Relaxed structures: CuAlS2

In CuAlS2, a fraction x of the Cu atoms was replaced by Ag. Every composition used one cell of 12 atoms with 3 of these sites, and the atoms and the lattice relaxed.

Cu2AgAl3S6 (C2), relaxed in PBEsol (our DFT code):
{"group": "C2", "cell": {"a": 12.035, "b": 5.284, "c": 7.555, "beta": 109.61}, "sites": [["Ag", "2a", 0, 0.9927, 0], ["Al", "2b", 0, 0.0031, 0.5], ["Al", "4c", 0.167, 0.5003, 0.8294], ["Cu", "4c", 0.1696, 0.5013, 0.3433], ["S", "4c", 0.0019, 0.2677, 0.264], ["S", "4c", 0.1663, 0.7553, 0.5835], ["S", "4c", 0.1781, 0.7274, 0.0913]]}

CuAg2Al3S6 (C2), relaxed in PBEsol (our DFT code):
{"group": "C2", "cell": {"a": 12.431, "b": 5.303, "c": 7.722, "beta": 111.39}, "sites": [["Ag", "4c", 0.1653, 0.8283, 0.8219], ["Al", "2a", 0, 0.3329, 0], ["Al", "4c", 0.1659, 0.8356, 0.3378], ["Cu", "2b", 0, 0.338, 0.5], ["S", "4c", 0.0111, 0.5679, 0.2552], ["S", "4c", 0.1564, 0.0756, 0.0897], ["S", "4c", 0.1662, 0.1071, 0.5676]]}

CuAg2Al3S6 (C2), relaxed in TM (VASP):
{"group": "C2", "cell": {"a": 12.709, "b": 5.259, "c": 7.73, "beta": 112.68}, "sites": [["Ag", "4c", 0.1651, 0.8095, 0.8119], ["Al", "2a", 0, 0.3358, 0], ["Al", "4c", 0.1667, 0.8433, 0.3363], ["Cu", "2b", 0, 0.3398, 0.5], ["S", "4c", 0.016, 0.572, 0.2552], ["S", "4c", 0.1522, 0.074, 0.0825], ["S", "4c", 0.1685, 0.1134, 0.5666]]}

AgAlS2 (started in P-4m2), relaxed in TM (VASP):
{"group": "C2", "cell": {"a": 5.21, "b": 5.211, "c": 6.139, "beta": 90.01}, "sites": [["Ag", "2a", 0, 0.9999, 0], ["Al", "2b", 0, 0.5001, 0.5], ["S", "4c", 0.2499, 0.25, 0.2863]]}
